Relaxed structures: CsKBrI

A uniaxial stress strained CsKBrI along [0001]. Positive strain is tensile. Indices refer to the conventional cell of the ordered crystal (R3m). The atoms and the rest of the lattice relaxed, so that the only stress is the imposed one.

CsKBrI (R3m), relaxed in PBEsol (our DFT code):
{"group": "R3m", "cell": {"a": 4.989, "c": 24.831}, "sites": [["Br", "3a", 0, 0, 0.7522], ["Cs", "3a", 0, 0, 0.9999], ["I", "3a", 0, 0, 0.236], ["K", "3a", 0, 0, 0.4889]]}

CsKBrI (R3m), relaxed in SCAN+rVV10 (VASP):
{"group": "R3m", "cell": {"a": 4.986, "c": 24.997}, "sites": [["Br", "3a", 0, 0, 0.7533], ["Cs", "3a", 0, 0, 0.0001], ["I", "3a", 0, 0, 0.235], ["K", "3a", 0, 0, 0.4886]]}

CsKBrI (R3m), relaxed in MS2 (GPAW):
{"group": "R3m", "cell": {"a": 5.062, "c": 25.214}, "sites": [["Br", "3a", 0, 0, 0.7526], ["Cs", "3a", 0, 0, 0], ["I", "3a", 0, 0, 0.2354], ["K", "3a", 0, 0, 0.489]]}

CsKBrI (R3m), relaxed in PBEsol+D3 (SIESTA):
{"group": "R3m", "cell": {"a": 4.916, "c": 24.379}, "sites": [["Br", "3a", 0, 0, 0.7529], ["Cs", "3a", 0, 0, 0.9994], ["I", "3a", 0, 0, 0.2351], ["K", "3a", 0, 0, 0.4895]]}

CsKBrI (R3m), -1% uniaxial strain along [0001], relaxed in r2SCAN (our DFT code):
{"group": "R3m", "cell": {"a": 5.075, "c": 24.991}, "sites": [["Br", "3a", 0, 0, 0.7529], ["Cs", "3a", 0, 0, 0.0001], ["I", "3a", 0, 0, 0.2352], ["K", "3a", 0, 0, 0.4888]]}

CsKBrI (R3m), -1% uniaxial strain along [0001], relaxed in PBEsol (our DFT code):
{"group": "R3m", "cell": {"a": 5.008, "c": 24.583}, "sites": [["Br", "3a", 0, 0, 0.7523], ["Cs", "3a", 0, 0, 0], ["I", "3a", 0, 0, 0.2359], ["K", "3a", 0, 0, 0.4888]]}

CsKBrI (R3m), -1% uniaxial strain along [0001], relaxed in SCAN+rVV10 (VASP):
{"group": "R3m", "cell": {"a": 5.007, "c": 24.748}, "sites": [["Br", "3a", 0, 0, 0.7534], ["Cs", "3a", 0, 0, 0.0002], ["I", "3a", 0, 0, 0.2349], ["K", "3a", 0, 0, 0.4885]]}

CsKBrI (R3m), -1% uniaxial strain along [0001], relaxed in MS2 (GPAW):
{"group": "R3m", "cell": {"a": 5.081, "c": 24.965}, "sites": [["Br", "3a", 0, 0, 0.2473], ["Cs", "3a", 0, 0, 0.9999], ["I", "3a", 0, 0, 0.7647], ["K", "3a", 0, 0, 0.5111]]}

CsKBrI (R3m), -1% uniaxial strain along [0001], relaxed in PBEsol+D3 (SIESTA):
{"group": "R3m", "cell": {"a": 4.935, "c": 24.137}, "sites": [["Br", "3a", 0, 0, 0.7531], ["Cs", "3a", 0, 0, 0.9996], ["I", "3a", 0, 0, 0.2349], ["K", "3a", 0, 0, 0.4894]]}

CsKBrI (R3m), +1% uniaxial strain along [0001], relaxed in r2SCAN (our DFT code):
{"group": "R3m", "cell": {"a": 5.036, "c": 25.496}, "sites": [["Br", "3a", 0, 0, 0.2473], ["Cs", "3a", 0, 0, 0.0001], ["I", "3a", 0, 0, 0.7645], ["K", "3a", 0, 0, 0.5111]]}

CsKBrI (R3m), +1% uniaxial strain along [0001], relaxed in PBEsol (our DFT code):
{"group": "R3m", "cell": {"a": 4.969, "c": 25.08}, "sites": [["Br", "3a", 0, 0, 0.2479], ["Cs", "3a", 0, 0, 0.0002], ["I", "3a", 0, 0, 0.7638], ["K", "3a", 0, 0, 0.511]]}

CsKBrI (R3m), +1% uniaxial strain along [0001], relaxed in SCAN+rVV10 (VASP):
{"group": "R3m", "cell": {"a": 4.966, "c": 25.248}, "sites": [["Br", "3a", 0, 0, 0.2468], ["Cs", "3a", 0, 0, 0.9999], ["I", "3a", 0, 0, 0.7649], ["K", "3a", 0, 0, 0.5114]]}

CsKBrI (R3m), +1% uniaxial strain along [0001], relaxed in MS2 (GPAW):
{"group": "R3m", "cell": {"a": 5.043, "c": 25.469}, "sites": [["Br", "3a", 0, 0, 0.7525], ["Cs", "3a", 0, 0, 0.9999], ["I", "3a", 0, 0, 0.2356], ["K", "3a", 0, 0, 0.489]]}

CsKBrI (R3m), +1% uniaxial strain along [0001], relaxed in PBEsol+D3 (SIESTA):
{"group": "R3m", "cell": {"a": 4.897, "c": 24.624}, "sites": [["Br", "3a", 0, 0, 0.7528], ["Cs", "3a", 0, 0, 0.9993], ["I", "3a", 0, 0, 0.2354], ["K", "3a", 0, 0, 0.4895]]}

CsKBrI (R3m), +2% uniaxial strain along [0001], relaxed in r2SCAN (our DFT code):
{"group": "R3m", "cell": {"a": 5.017, "c": 25.748}, "sites": [["Br", "3a", 0, 0, 0.2474], ["Cs", "3a", 0, 0, 0.0002], ["I", "3a", 0, 0, 0.7644], ["K", "3a", 0, 0, 0.511]]}

CsKBrI (R3m), +2% uniaxial strain along [0001], relaxed in PBEsol (our DFT code):
{"group": "R3m", "cell": {"a": 4.95, "c": 25.328}, "sites": [["Br", "3a", 0, 0, 0.752], ["Cs", "3a", 0, 0, 0.9997], ["I", "3a", 0, 0, 0.2363], ["K", "3a", 0, 0, 0.489]]}

CsKBrI (R3m), +2% uniaxial strain along [0001], relaxed in SCAN+rVV10 (VASP):
{"group": "R3m", "cell": {"a": 4.946, "c": 25.498}, "sites": [["Br", "3a", 0, 0, 0.7531], ["Cs", "3a", 0, 0, 0], ["I", "3a", 0, 0, 0.2353], ["K", "3a", 0, 0, 0.4887]]}

CsKBrI (R3m), +2% uniaxial strain along [0001], relaxed in MS2 (GPAW):
{"group": "R3m", "cell": {"a": 5.024, "c": 25.721}, "sites": [["Br", "3a", 0, 0, 0.2476], ["Cs", "3a", 0, 0, 0.0002], ["I", "3a", 0, 0, 0.7643], ["K", "3a", 0, 0, 0.5109]]}

CsKBrI (R3m), +2% uniaxial strain along [0001], relaxed in PBEsol+D3 (SIESTA):
{"group": "R3m", "cell": {"a": 4.877, "c": 24.868}, "sites": [["Br", "3a", 0, 0, 0.2474], ["Cs", "3a", 0, 0, 0.0008], ["I", "3a", 0, 0, 0.7644], ["K", "3a", 0, 0, 0.5104]]}

CsKBrI (R3m), +2% uniaxial strain along [0001], other dimensions held, relaxed in r2SCAN (our DFT code):
{"group": "R3m", "cell": {"a": 5.055, "c": 25.748}, "sites": [["Br", "3a", 0, 0, 0.7525], ["Cs", "3a", 0, 0, 0.9998], ["I", "3a", 0, 0, 0.2356], ["K", "3a", 0, 0, 0.489]]}

CsKBrI (R3m), +2% uniaxial strain along [0001], other dimensions held, relaxed in PBEsol (our DFT code):
{"group": "R3m", "cell": {"a": 4.989, "c": 25.328}, "sites": [["Br", "3a", 0, 0, 0.7518], ["Cs", "3a", 0, 0, 0.9998], ["I", "3a", 0, 0, 0.2363], ["K", "3a", 0, 0, 0.4891]]}

CsKBrI (R3m), +2% uniaxial strain along [0001], other dimensions held, relaxed in SCAN+rVV10 (VASP):
{"group": "R3m", "cell": {"a": 4.987, "c": 25.498}, "sites": [["Br", "3a", 0, 0, 0.7531], ["Cs", "3a", 0, 0, 0], ["I", "3a", 0, 0, 0.2352], ["K", "3a", 0, 0, 0.4887]]}

CsKBrI (R3m), +2% uniaxial strain along [0001], other dimensions held, relaxed in MS2 (GPAW):
{"group": "R3m", "cell": {"a": 5.062, "c": 25.721}, "sites": [["Br", "3a", 0, 0, 0.2477], ["Cs", "3a", 0, 0, 0.0002], ["I", "3a", 0, 0, 0.7643], ["K", "3a", 0, 0, 0.5108]]}

CsKBrI (R3m), +2% uniaxial strain along [0001], other dimensions held, relaxed in PBEsol+D3 (SIESTA):
{"group": "R3m", "cell": {"a": 4.916, "c": 24.868}, "sites": [["Br", "3a", 0, 0, 0.7525], ["Cs", "3a", 0, 0, 0.9992], ["I", "3a", 0, 0, 0.2356], ["K", "3a", 0, 0, 0.4897]]}
